Relaxed structures: La

Films of La with (001) faces were cut to different thicknesses. Each has the bulk's composition, and bare surfaces. The in-plane lattice was held at the bulk's, and all atoms relaxed.

La (Fm-3m), relaxed in r2SCAN (VASP):
{"group": "Fm-3m", "cell": {"a": 5.281}, "sites": [["La", "4a", 0, 0, 0]]}

The (001) surface of La (Fm-3m), 5.1 Å film, relaxed in r2SCAN (VASP):
2
Lattice="3.7343 0 0 0 3.7343 0 0 0 15.5742" pbc="T T F"
La 1.867 1.867 6.542
La 0 0 9.032

The (001) surface of La (Fm-3m), 5.1 Å film, relaxed in PBEsol (VASP):
2
Lattice="3.6291 0 0 0 3.6291 0 0 0 15.5742" pbc="T T F"
La 1.815 1.815 6.568
La 0 0 9.006

The (001) surface of La (Fm-3m), 10.3 Å film, relaxed in r2SCAN (VASP):
4
Lattice="3.7343 0 0 0 3.7343 0 0 0 20.7225" pbc="T T F"
La 1.867 1.867 6.552
La 0 0 9.058
La 1.867 1.867 11.665
La 0 0 14.17

The (001) surface of La (Fm-3m), 10.3 Å film, relaxed in PBEsol (VASP):
4
Lattice="3.6291 0 0 0 3.6291 0 0 0 20.7225" pbc="T T F"
La 1.815 1.815 6.708
La 0 0 9.164
La 1.815 1.815 11.558
La 0 0 14.015

The (001) surface of La (Fm-3m), 15.4 Å film, relaxed in r2SCAN (VASP):
6
Lattice="3.7343 0 0 0 3.7343 0 0 0 25.8709" pbc="T T F"
La 1.867 1.867 6.606
La 0 0 9.052
La 1.867 1.867 11.559
La 0 0 14.312
La 1.867 1.867 16.819
La 0 0 19.265

The (001) surface of La (Fm-3m), 15.4 Å film, relaxed in PBEsol (VASP):
6
Lattice="3.6291 0 0 0 3.6291 0 0 0 25.8709" pbc="T T F"
La 1.815 1.815 6.793
La 0 0 9.179
La 1.815 1.815 11.58
La 0 0 14.291
La 1.815 1.815 16.692
La 0 0 19.077

The (001) surface of La (Fm-3m), 20.6 Å film, relaxed in r2SCAN (VASP):
8
Lattice="3.7343 0 0 0 3.7343 0 0 0 31.0192" pbc="T T F"
La 1.867 1.867 6.475
La 0 0 8.925
La 1.867 1.867 11.487
La 0 0 14.211
La 1.867 1.867 16.808
La 0 0 19.532
La 1.867 1.867 22.094
La 0 0 24.544

The (001) surface of La (Fm-3m), 20.6 Å film, relaxed in PBEsol (VASP):
8
Lattice="3.6291 0 0 0 3.6291 0 0 0 31.0192" pbc="T T F"
La 1.815 1.815 6.789
La 0 0 9.173
La 1.815 1.815 11.617
La 0 0 14.265
La 1.815 1.815 16.754
La 0 0 19.402
La 1.815 1.815 21.846
La 0 0 24.23
